Relaxed structures: InGa2As2Sb

In InGa2As2Sb, every As atom was replaced by N or P. Each began in the structure of InGa2As2Sb, and the atoms and the lattice relaxed within its symmetry.

InGa2As2Sb (P3m1), relaxed in PBE (VASP):
{"group": "P3m1", "cell": {"a": 4.271, "c": 10.59}, "sites": [["As", "1a", 0, 0, 0.3979], ["As", "1c", "2/3", "1/3", 0.0904], ["Ga", "1b", "1/3", "2/3", 0.0197], ["Ga", "1c", "2/3", "1/3", 0.3269], ["In", "1a", 0, 0, 0.6491], ["Sb", "1b", "1/3", "2/3", 0.7661]]}

InGa2As2Sb (P3m1), relaxed in r2SCAN+rVV10 (VASP):
{"group": "P3m1", "cell": {"a": 4.197, "c": 10.411}, "sites": [["As", "1a", 0, 0, 0.3974], ["As", "1c", "2/3", "1/3", 0.0905], ["Ga", "1b", "1/3", "2/3", 0.0197], ["Ga", "1c", "2/3", "1/3", 0.3267], ["In", "1a", 0, 0, 0.6489], ["Sb", "1b", "1/3", "2/3", 0.7668]]}

InGa2N2Sb (P3m1), unstable to distortion according to a learned potential, relaxed in PBE (VASP):
{"group": "P3m1", "cell": {"a": 3.222, "c": 11.779}, "sites": [["Ga", "1b", "1/3", "2/3", 0.0759], ["Ga", "1c", "2/3", "1/3", 0.3011], ["In", "1a", 0, 0, 0.5459], ["N", "1a", 0, 0, 0.3533], ["N", "1c", "2/3", "1/3", 0.1316], ["Sb", "1b", "1/3", "2/3", 0.8423]]}

InGa2N2Sb (P3m1), unstable to distortion according to a learned potential, relaxed in r2SCAN+rVV10 (VASP):
{"group": "P3m1", "cell": {"a": 3.181, "c": 11.654}, "sites": [["Ga", "1b", "1/3", "2/3", 0.0758], ["Ga", "1c", "2/3", "1/3", 0.3007], ["In", "1a", 0, 0, 0.5449], ["N", "1a", 0, 0, 0.3535], ["N", "1c", "2/3", "1/3", 0.1319], ["Sb", "1b", "1/3", "2/3", 0.8433]]}

InGa2P2Sb (P3m1), relaxed in PBE (VASP):
{"group": "P3m1", "cell": {"a": 4.134, "c": 10.403}, "sites": [["Ga", "1b", "1/3", "2/3", 0.0281], ["Ga", "1c", "2/3", "1/3", 0.3251], ["In", "1a", 0, 0, 0.6394], ["P", "1a", 0, 0, 0.3937], ["P", "1c", "2/3", "1/3", 0.0944], ["Sb", "1b", "1/3", "2/3", 0.7693]]}

InGa2P2Sb (P3m1), relaxed in r2SCAN+rVV10 (VASP):
{"group": "P3m1", "cell": {"a": 4.078, "c": 10.221}, "sites": [["Ga", "1b", "1/3", "2/3", 0.0268], ["Ga", "1c", "2/3", "1/3", 0.3255], ["In", "1a", 0, 0, 0.6406], ["P", "1a", 0, 0, 0.3937], ["P", "1c", "2/3", "1/3", 0.094], ["Sb", "1b", "1/3", "2/3", 0.7693]]}

InGa2P2Sb (P3m1), held on the lattice of InGa2As2Sb, relaxed in PBE (VASP):
{"group": "P3m1", "cell": {"a": 4.274, "c": 10.577}, "sites": [["Ga", "1b", "1/3", "2/3", 0.0276], ["Ga", "1c", "2/3", "1/3", 0.3253], ["In", "1a", 0, 0, 0.6417], ["P", "1a", 0, 0, 0.3949], ["P", "1c", "2/3", "1/3", 0.0944], ["Sb", "1b", "1/3", "2/3", 0.7661]]}

InGa2P2Sb (P3m1), held on the lattice of InGa2As2Sb, relaxed in r2SCAN+rVV10 (VASP):
{"group": "P3m1", "cell": {"a": 4.198, "c": 10.409}, "sites": [["Ga", "1b", "1/3", "2/3", 0.0261], ["Ga", "1c", "2/3", "1/3", 0.3256], ["In", "1a", 0, 0, 0.6426], ["P", "1a", 0, 0, 0.3948], ["P", "1c", "2/3", "1/3", 0.0943], ["Sb", "1b", "1/3", "2/3", 0.7667]]}
